Relaxed structures: ZnHfN2

Biaxial strain was applied to ZnHfN2 in the (001) plane. Positive strain is tensile. The atoms and the rest of the lattice relaxed, so that the only stress is the imposed one.

ZnHfN2 (I-42d), relaxed in r2SCAN+D3(BJ):
{"group": "I-42d", "cell": {"a": 4.682, "c": 9.707}, "sites": [["Hf", "4b", 0, 0, 0.5], ["N", "8d", 0.2474, 0.75, 0.625], ["Zn", "4a", 0, 0, 0]]}

ZnHfN2 (I-42d), +0.8% biaxial strain in the (001) plane, relaxed in r2SCAN:
{"group": "I-42d", "cell": {"a": 4.739, "c": 9.632}, "sites": [["Hf", "4b", 0, 0, 0.5], ["N", "8d", 0.2458, 0.75, 0.625], ["Zn", "4a", 0, 0, 0]]}

ZnHfN2 (I-42d), +0.8% biaxial strain in the (001) plane, relaxed in PBEsol:
{"group": "I-42d", "cell": {"a": 4.713, "c": 9.603}, "sites": [["Hf", "4b", 0, 0, 0.5], ["N", "8d", 0.2475, 0.75, 0.625], ["Zn", "4a", 0, 0, 0]]}

ZnHfN2 (I-42d), +0.8% biaxial strain in the (001) plane, relaxed in r2SCAN+D3(BJ):
{"group": "I-42d", "cell": {"a": 4.719, "c": 9.611}, "sites": [["Hf", "4b", 0, 0, 0.5], ["N", "8d", 0.2468, 0.75, 0.625], ["Zn", "4a", 0, 0, 0]]}

ZnHfN2 (I-42d), +1.6% biaxial strain in the (001) plane, relaxed in r2SCAN:
{"group": "I-42d", "cell": {"a": 4.777, "c": 9.534}, "sites": [["Hf", "4b", 0, 0, 0.5], ["N", "8d", 0.2451, 0.75, 0.625], ["Zn", "4a", 0, 0, 0]]}

ZnHfN2 (I-42d), +1.6% biaxial strain in the (001) plane, relaxed in PBEsol:
{"group": "I-42d", "cell": {"a": 4.75, "c": 9.503}, "sites": [["Hf", "4b", 0, 0, 0.5], ["N", "8d", 0.2469, 0.75, 0.625], ["Zn", "4a", 0, 0, 0]]}

ZnHfN2 (I-42d), +1.6% biaxial strain in the (001) plane, relaxed in r2SCAN+D3(BJ):
{"group": "I-42d", "cell": {"a": 4.757, "c": 9.513}, "sites": [["Hf", "4b", 0, 0, 0.5], ["N", "8d", 0.2461, 0.75, 0.625], ["Zn", "4a", 0, 0, 0]]}

ZnHfN2 (I-42d), +2.4% biaxial strain in the (001) plane, relaxed in r2SCAN:
{"group": "I-42d", "cell": {"a": 4.814, "c": 9.434}, "sites": [["Hf", "4b", 0, 0, 0.5], ["N", "8d", 0.2445, 0.75, 0.625], ["Zn", "4a", 0, 0, 0]]}

ZnHfN2 (I-42d), +2.4% biaxial strain in the (001) plane, relaxed in PBEsol:
{"group": "I-42d", "cell": {"a": 4.788, "c": 9.4}, "sites": [["Hf", "4b", 0, 0, 0.5], ["N", "8d", 0.2463, 0.75, 0.625], ["Zn", "4a", 0, 0, 0]]}

ZnHfN2 (I-42d), +2.4% biaxial strain in the (001) plane, relaxed in r2SCAN+D3(BJ):
{"group": "I-42d", "cell": {"a": 4.794, "c": 9.411}, "sites": [["Hf", "4b", 0, 0, 0.5], ["N", "8d", 0.2455, 0.75, 0.625], ["Zn", "4a", 0, 0, 0]]}

ZnHfN2 (I-42d), +2.4% biaxial strain in the (001) plane, other dimensions held, relaxed in r2SCAN:
{"group": "I-42d", "cell": {"a": 4.814, "c": 9.727}, "sites": [["Hf", "4b", 0, 0, 0.5], ["N", "8d", 0.2417, 0.75, 0.625], ["Zn", "4a", 0, 0, 0]]}

ZnHfN2 (I-42d), +2.4% biaxial strain in the (001) plane, other dimensions held, relaxed in PBEsol:
{"group": "I-42d", "cell": {"a": 4.788, "c": 9.7}, "sites": [["Hf", "4b", 0, 0, 0.5], ["N", "8d", 0.2434, 0.75, 0.625], ["Zn", "4a", 0, 0, 0]]}

ZnHfN2 (I-42d), +2.4% biaxial strain in the (001) plane, other dimensions held, relaxed in r2SCAN+D3(BJ):
{"group": "I-42d", "cell": {"a": 4.794, "c": 9.707}, "sites": [["Hf", "4b", 0, 0, 0.5], ["N", "8d", 0.2427, 0.75, 0.625], ["Zn", "4a", 0, 0, 0]]}
